Relaxed structures: K2NaCl3

In K2NaCl3, one Cl atom in 12 (next to 6 K) was replaced by O, S or Se. All runs used one cell of 24 atoms, in which the atoms and the lattice relaxed.

O substituting for Cl (next to 6 K) in K2NaCl3 (P-3m1), 1 in 12, spin-polarized, relaxed in PBEsol (VASP):
{"group": "P-3m1", "cell": {"a": 8.409, "c": 10.466}, "sites": [["Cl", "2d", "1/3", "2/3", 0.8479], ["Cl", "3f", 0, 0.5, 0.5], ["Cl", "6i", 0.1662, 0.3324, 0.1442], ["K", "2d", "1/3", "2/3", 0.3204], ["K", "6i", 0.1588, 0.3175, 0.6701], ["Na", "1a", 0, 0, 0], ["Na", "3e", 0, 0.5, 0], ["O", "1b", 0, 0, 0.5]]}

S substituting for Cl (next to 6 K) in K2NaCl3 (P-3m1), 1 in 12, spin-polarized, relaxed in PBEsol (VASP):
{"group": "P-3m1", "cell": {"a": 8.458, "c": 10.702}, "sites": [["Cl", "2d", "1/3", "2/3", 0.8579], ["Cl", "3f", 0, 0.5, 0.5], ["Cl", "6i", 0.1676, 0.3352, 0.1425], ["K", "2d", "1/3", "2/3", 0.3228], ["K", "6i", 0.1678, 0.3356, 0.6822], ["Na", "1a", 0, 0, 0], ["Na", "3e", 0, 0.5, 0], ["S", "1b", 0, 0, 0.5]]}

Se substituting for Cl (next to 6 K) in K2NaCl3 (P-3m1), 1 in 12, spin-polarized, relaxed in PBEsol (VASP):
{"group": "P-3m1", "cell": {"a": 8.487, "c": 10.741}, "sites": [["Cl", "2d", "1/3", "2/3", 0.8611], ["Cl", "3f", 0, 0.5, 0.5], ["Cl", "6i", 0.1678, 0.3357, 0.1421], ["K", "2d", "1/3", "2/3", 0.3236], ["K", "6i", 0.1702, 0.3404, 0.6856], ["Na", "1a", 0, 0, 0], ["Na", "3e", 0, 0.5, 0], ["Se", "1b", 0, 0, 0.5]]}
